ZrTaW4 (P63mc)

ZrTaW4 was derived from TiCr2 (P63/mmc) by replacing Cr by W, then replacing Ti by Ta, then replacing 50% of the Ta by Zr in an ordered pattern.

Method
Our DFT code relaxed the cell in r2SCAN, with our DFT code's soft PAW datasets, plane waves to 500 eV, Gaussian smearing of 0.1 eV. A copy was also relaxed with the hybrid HSE06 (our DFT code) and PBEsol (our DFT code).

Computing times, on virtual CPUs of a shared AMD EPYC server
Method | k-points | One run
r2SCAN (our DFT code) | 7×7×4 | 91 s on 1 CPU
r2SCAN (VASP) | 7×7×4 | not given
PBEsol (our DFT code) | 7×7×4 | 50 s on 1 CPU
rMS-RPBEl (VASP) | 7×7×4 | not given
r2SCAN+SOC (our DFT code) | 7×7×4 | 95 s on 2 CPUs
HSE06 (our DFT code) | 7×7×4 | 64 s on 8 CPUs
One run is the wall time to compute the 12-atom cell from scratch, at fixed geometry with those k-points, plus any analysis of its bands, orbitals and charges, which differs between methods.

HSE06 tends to make a metal's bands too wide and its moments too large, so a GGA is often nearer to measurement. The density of states is a broadened average over interpolated bands, and can be 20% or more from the value at the Fermi level itself.

Structure
The crystal is hexagonal (P63mc). Its primitive cell in POSCAR format:
ZrTaW4
1.0
5.3449 0 0
-2.6725 4.6288 0
0 0 8.6916
Zr Ta W
2 2 8
Direct
0.3333 0.6667 0.06
0.6667 0.3333 0.56
0.6667 0.3333 0.9408
0.3333 0.6667 0.4408
0 0 0.9999
0 0 0.4999
0.8303 0.6607 0.2498
0.1697 0.3393 0.7498
0.1697 0.8303 0.7498
0.8303 0.1697 0.2498
0.3393 0.1697 0.2498
0.6607 0.8303 0.7498

Properties
Method | Formation energy (eV/atom) | Volume per atom (Å³) | Density of states within 0.4 eV of E_F (states/eV per atom)
r2SCAN | −0.019 | 17.92 | 0.55
HSE06 | −0.027 | 17.85 | 0.41
PBEsol | −0.009 | 17.61 | 0.63

It has no band gap in r2SCAN, and the states at the Fermi level are mainly W d. It has none in HSE06 either.

Stability
At 0 K, the machine-learned potential PET-OMat-S finds no imaginary vibration in a supercell of 48 atoms. Its r2SCAN energy of mixing from TaW2 and ZrW2 in the P63/mmc structure is −8 meV/atom.